Relaxed structures: WFe3

Films of WFe3 with (111) faces were cut to different thicknesses. Each has the bulk's composition, and bare surfaces. The in-plane lattice was held at the bulk's, and all atoms relaxed.

WFe3 (Pm-3m), spin-polarized, relaxed in PBEsol (GPAW):
{"group": "Pm-3m", "cell": {"a": 3.582}, "sites": [["Fe", "3c", 0, 0.5, 0.5], ["W", "1a", 0, 0, 0]]}

WFe3 (Pm-3m), spin-polarized, relaxed in LDA (VASP) (doubtful):
{"group": "Pm-3m", "cell": {"a": 3.538}, "sites": [["Fe", "3c", 0, 0.5, 0.5], ["W", "1a", 0, 0, 0]]}

The (111) surface of WFe3 (Pm-3m), 6.2 Å film, spin-polarized, relaxed in PBEsol (GPAW):
12
Lattice="5.0655 0 0 -2.5327 4.3868 0 0 0 17.1223" pbc="T T F"
Fe 0 1.452 6.515
Fe -1.275 3.661 6.515
Fe 1.275 3.661 6.515
W 2.533 1.462 6.567
Fe 1.266 0.731 8.561
Fe 3.799 0.731 8.561
W 0 2.925 8.561
Fe 2.533 2.925 8.561
W 0 0 10.555
Fe 2.533 0.01 10.608
Fe 1.275 2.188 10.608
Fe 3.79 2.188 10.608

The (111) surface of WFe3 (Pm-3m), 6.2 Å film, spin-polarized, relaxed in LDA (VASP) (doubtful):
12
Lattice="5.003 0 0 -2.5015 4.3327 0 0 0 17.1223" pbc="T T F"
Fe 0 1.423 6.568
W 2.501 1.444 6.587
Fe -1.269 3.621 6.568
Fe 1.269 3.621 6.568
Fe 1.251 0.722 8.561
Fe 3.752 0.722 8.561
W 0 2.888 8.561
Fe 2.501 2.888 8.561
W 0 0 10.536
Fe 2.501 0.021 10.554
Fe 1.269 2.156 10.554
Fe 3.734 2.156 10.554
